Eu4SeSTe2 (P4/mmm)

This crystal was modelled from Pb2SeTe (P4/mmm; itself made from PbTe by substitution) by replacing Pb by Eu, then making a 1 + 1 superlattice of Se and S (001) planes.

PBEsol: plane-wave DFT (VASP), gave the structure
PET-OMat-S: machine-learned potential, relaxed for itself

Computing times, on virtual CPUs of a shared server
Method | k-points | One run
PBEsol (VASP) | 8×8×3 | 14 min on 16 CPUs
HSE03 (VASP) | 5×5×2 | 73 min on 16 CPUs
PET-OMat-S | n/a | under 1 s on 1 CPU
One run is the wall time to compute the 8-atom cell from scratch, at fixed geometry with those k-points, plus any analysis of its bands, orbitals and charges, which differs between methods.

The density of states is a broadened average over interpolated bands, and can be 20% or more from the value at the Fermi level itself. The orbitals' densities at the program's own Fermi level add up to more than the PBEsol density of states. Two such values in three are over 10% too low, and some by half. The formation energy's elemental references include the S8 molecule. PBEsol: Without U the 4f levels lie too near the Fermi level. The spins were started parallel, and another order may lie lower. The k-mesh alone can make changes of about 3% in the density of states, so its trend here is hardly resolved. A review of the runs doubts the density of states, as the average over energy may be centred away from the program's own Fermi level. A review of the runs doubts the density of states from PBE (PySCF), as the pseudopotential, basis or grid may have caused an error.

data_Eu4SeSTe2
_symmetry_space_group_name_H-M 'P4/mmm'
_symmetry_Int_Tables_number 123
_cell_length_a 4.339
_cell_length_b 4.339
_cell_length_c 12.287
_cell_angle_alpha 90
_cell_angle_beta 90
_cell_angle_gamma 90
loop_
_atom_site_label
_atom_site_fract_x
_atom_site_fract_y
_atom_site_fract_z
S1 0 0 0
Se1 0 0 0.5
Te1 0.5 0.5 0.2495
Eu1 0 0 0.2418
Eu2 0.5 0.5 0
Eu3 0.5 0.5 0.5

At 0 K, PET-OMat-S finds no imaginary vibration in a supercell of 32 atoms.

Property | Method and value
Formation energy (eV/atom) | PBEsol gives −1.858, PET-OMat-S gives −1.847
Spin moment per atom (μB) | PBEsol gives 3.48
Volume per atom (Å³) | PBEsol gives 28.91, PET-OMat-S gives 31.44
Bulk modulus (GPa) | PET-OMat-S gives 37
Density of states within 0.4 eV of E_F (states/eV per atom) | PBEsol gives 0.94

It has no band gap in PBEsol, and the states at the Fermi level are mainly Eu f. Local-orbital PBE in the program PySCF disagrees on the density of states within 0.4 eV of E_F, giving 0.19 states/eV per atom.